Relaxed structures: CoPtNi2Si4

A uniaxial stress strained CoPtNi2Si4 along [001]. Positive strain is tensile. Indices refer to the conventional cell of the ordered crystal (Pm). The atoms and the rest of the lattice relaxed, so that the only stress is the imposed one.

CoPtNi2Si4 (Pm), -2% uniaxial strain along [001], relaxed in r2SCAN (VASP):
{"group": "Pm", "cell": {"a": 5.178, "b": 3.412, "c": 5.67, "beta": 90.13}, "sites": [["Co", "1b", 0.9951, 0.5, 0.8038], ["Ni", "1a", 0.5036, 0, 0.3116], ["Ni", "1b", 0.4881, 0.5, 0.6917], ["Pt", "1a", 0.0039, 0, 0.19], ["Si", "1a", 0.1786, 0, 0.5977], ["Si", "1a", 0.6828, 0, 0.8961], ["Si", "1b", 0.3313, 0.5, 0.0722], ["Si", "1b", 0.8165, 0.5, 0.4369]]}

CoPtNi2Si4 (Pm), -2% uniaxial strain along [001], relaxed in PBEsol (VASP):
{"group": "Pm", "cell": {"a": 5.167, "b": 3.412, "c": 5.636, "beta": 90.21}, "sites": [["Co", "1b", 0.9937, 0.5, 0.8054], ["Ni", "1a", 0.505, 0, 0.3137], ["Ni", "1b", 0.4859, 0.5, 0.69], ["Pt", "1a", 0.0053, 0, 0.1888], ["Si", "1a", 0.1787, 0, 0.5999], ["Si", "1a", 0.6838, 0, 0.8926], ["Si", "1b", 0.3323, 0.5, 0.0746], ["Si", "1b", 0.8154, 0.5, 0.4349]]}

CoPtNi2Si4 (Pm), -1% uniaxial strain along [001], relaxed in r2SCAN (VASP):
{"group": "Pm", "cell": {"a": 5.179, "b": 3.389, "c": 5.728, "beta": 90.13}, "sites": [["Co", "1b", 0.9954, 0.5, 0.8031], ["Ni", "1a", 0.5032, 0, 0.3113], ["Ni", "1b", 0.4885, 0.5, 0.6924], ["Pt", "1a", 0.0035, 0, 0.1905], ["Si", "1a", 0.1792, 0, 0.5955], ["Si", "1a", 0.6835, 0, 0.8982], ["Si", "1b", 0.331, 0.5, 0.0703], ["Si", "1b", 0.8158, 0.5, 0.4386]]}

CoPtNi2Si4 (Pm), -1% uniaxial strain along [001], relaxed in PBEsol (VASP):
{"group": "Pm", "cell": {"a": 5.171, "b": 3.386, "c": 5.694, "beta": 90.2}, "sites": [["Co", "1b", 0.994, 0.5, 0.8048], ["Ni", "1a", 0.5045, 0, 0.3134], ["Ni", "1b", 0.4863, 0.5, 0.6908], ["Pt", "1a", 0.0048, 0, 0.1894], ["Si", "1a", 0.1792, 0, 0.5975], ["Si", "1a", 0.6846, 0, 0.8947], ["Si", "1b", 0.332, 0.5, 0.0725], ["Si", "1b", 0.8147, 0.5, 0.4368]]}

CoPtNi2Si4 (Pm), +1% uniaxial strain along [001], relaxed in r2SCAN (VASP):
{"group": "Pm", "cell": {"a": 5.179, "b": 3.349, "c": 5.843, "beta": 90.13}, "sites": [["Co", "1b", 0.9959, 0.5, 0.8016], ["Ni", "1a", 0.5023, 0, 0.3106], ["Ni", "1b", 0.4893, 0.5, 0.6941], ["Pt", "1a", 0.0026, 0, 0.1919], ["Si", "1a", 0.1803, 0, 0.5918], ["Si", "1a", 0.6852, 0, 0.9017], ["Si", "1b", 0.3303, 0.5, 0.0669], ["Si", "1b", 0.8141, 0.5, 0.4414]]}

CoPtNi2Si4 (Pm), +1% uniaxial strain along [001], relaxed in PBEsol (VASP):
{"group": "Pm", "cell": {"a": 5.178, "b": 3.338, "c": 5.809, "beta": 90.2}, "sites": [["Co", "1b", 0.9949, 0.5, 0.8035], ["Ni", "1a", 0.5034, 0, 0.3128], ["Ni", "1b", 0.4873, 0.5, 0.6922], ["Pt", "1a", 0.0037, 0, 0.1907], ["Si", "1a", 0.1803, 0, 0.5933], ["Si", "1a", 0.6862, 0, 0.8987], ["Si", "1b", 0.3312, 0.5, 0.0686], ["Si", "1b", 0.813, 0.5, 0.4402]]}

CoPtNi2Si4 (Pm), +2% uniaxial strain along [001], relaxed in r2SCAN (VASP):
{"group": "Pm", "cell": {"a": 5.181, "b": 3.326, "c": 5.901, "beta": 90.13}, "sites": [["Co", "1b", 0.9962, 0.5, 0.8009], ["Ni", "1a", 0.5019, 0, 0.3103], ["Ni", "1b", 0.4898, 0.5, 0.6948], ["Pt", "1a", 0.0022, 0, 0.1925], ["Si", "1a", 0.1808, 0, 0.5901], ["Si", "1a", 0.6858, 0, 0.9036], ["Si", "1b", 0.33, 0.5, 0.0651], ["Si", "1b", 0.8133, 0.5, 0.4427]]}

CoPtNi2Si4 (Pm), +2% uniaxial strain along [001], relaxed in PBEsol (VASP):
{"group": "Pm", "cell": {"a": 5.186, "b": 3.311, "c": 5.867, "beta": 90.2}, "sites": [["Co", "1b", 0.9954, 0.5, 0.8027], ["Ni", "1a", 0.5028, 0, 0.3125], ["Ni", "1b", 0.4878, 0.5, 0.6928], ["Pt", "1a", 0.0032, 0, 0.1913], ["Si", "1a", 0.1809, 0, 0.5913], ["Si", "1a", 0.687, 0, 0.9008], ["Si", "1b", 0.3308, 0.5, 0.0667], ["Si", "1b", 0.8121, 0.5, 0.4418]]}

CoPtNi2Si4 (Pm), +2% uniaxial strain along [001], other dimensions held, relaxed in r2SCAN (VASP):
{"group": "Pm", "cell": {"a": 5.18, "b": 3.368, "c": 5.901, "beta": 90.13}, "sites": [["Co", "1b", 0.9963, 0.5, 0.8005], ["Ni", "1a", 0.5016, 0, 0.3096], ["Ni", "1b", 0.4903, 0.5, 0.6957], ["Pt", "1a", 0.0019, 0, 0.1927], ["Si", "1a", 0.1811, 0, 0.5914], ["Si", "1a", 0.6862, 0, 0.9023], ["Si", "1b", 0.329, 0.5, 0.0664], ["Si", "1b", 0.8136, 0.5, 0.4413]]}

CoPtNi2Si4 (Pm), +2% uniaxial strain along [001], other dimensions held, relaxed in PBEsol (VASP):
{"group": "Pm", "cell": {"a": 5.175, "b": 3.361, "c": 5.867, "beta": 90.2}, "sites": [["Co", "1b", 0.9952, 0.5, 0.8023], ["Ni", "1a", 0.5026, 0, 0.3119], ["Ni", "1b", 0.4882, 0.5, 0.694], ["Pt", "1a", 0.003, 0, 0.1916], ["Si", "1a", 0.1811, 0, 0.5931], ["Si", "1a", 0.6875, 0, 0.8989], ["Si", "1b", 0.33, 0.5, 0.0684], ["Si", "1b", 0.8125, 0.5, 0.4399]]}
